Zr2RuSi3 (P63/mmc)

Zr2RuSi3 was built from Zr2FeAl3 (P63/mmc) by replacing Al by Si, then replacing Fe by Ru.

Structure relaxed by r2SCAN in our DFT code. Relaxed separately: the hybrid HSE06 (our DFT code), the machine-learned potential SevenNet-0 and the hybrid HISS (our DFT code).

Computing times, on virtual CPUs of a shared AMD EPYC server
Method | k-points | One run
r2SCAN (our DFT code) | 7×7×4 | 26 s on 1 CPU
r2SCAN (VASP) | 7×7×4 | not given
revTPSS (VASP) | 7×7×4 | not given
HISS (our DFT code) | 7×7×4 | 52 s on 6 CPUs
HSE06 (our DFT code) | 7×7×4 | 56 s on 6 CPUs
SevenNet-0 | n/a | under 1 s on 1 CPU
PBEsol+DMFT (w2dynamics) | 8×8×4 | not given
One run is the wall time to compute the 12-atom cell from scratch, at fixed geometry with those k-points, plus any analysis of its bands, orbitals and charges, which differs between methods. DMFT's k-points and times are for primitive cells, which can have fewer atoms, and one run covers its bands and all the iterations of its loop.

HSE06 tends to make a metal's bands too wide and its moments too large, so a GGA is often nearer to measurement. HISS tends to make a metal's bands too wide and its moments too large, so a GGA is often nearer to measurement. HISS is a doubly range-separated hybrid on PBE, with exact exchange only at middle range. The density of states is a broadened average over interpolated bands, and can be 20% or more from the value at the Fermi level itself.

data_Zr2RuSi3
_symmetry_space_group_name_H-M 'P63/mmc'
_symmetry_Int_Tables_number 194
_cell_length_a 5.167
_cell_length_b 5.167
_cell_length_c 7.912
_cell_angle_alpha 90
_cell_angle_beta 90
_cell_angle_gamma 120
loop_
_atom_site_label
_atom_site_fract_x
_atom_site_fract_y
_atom_site_fract_z
Si1 0.3402 0.1701 0.25
Ru1 0 0 0
Zr1 0.3333 0.6667 0.0656

Property | Method and value
Formation energy (eV/atom) | r2SCAN gives −0.788, HSE06 gives −0.848, SevenNet-0 gives −0.780
Volume per atom (Å³) | r2SCAN gives 15.24, HSE06 gives 15.13, SevenNet-0 gives 15.37, HISS gives 15.00
Bulk modulus (GPa) | HSE06 gives 189, SevenNet-0 gives 170
Density of states within 0.4 eV of E_F (states/eV per atom) | r2SCAN gives 0.54, HSE06 gives 0.44, HISS gives 0.43
Shear modulus (GPa) | HSE06 gives 104, SevenNet-0 gives 47
Debye temperature from elasticity (K) | HSE06 gives 526, SevenNet-0 gives 360
Highest phonon at Γ (cm⁻¹) | HSE06 gives 431, SevenNet-0 gives 315

It has no band gap in r2SCAN, and the states at the Fermi level are mainly Zr d and Ru d. It has none in HISS or HSE06 either. Dynamical mean-field theory (PBEsol+DMFT in w2dynamics; U = 4.7 eV and J = 0.62 eV on Ru d) describes the paramagnet at 600 K. Such results depend on U and J. The paramagnet is a Fermi liquid. It has a mass enhancement of 1.0 and no large unscreened d moment.

At 0 K, HSE06 finds no imaginary vibration at the zone centre.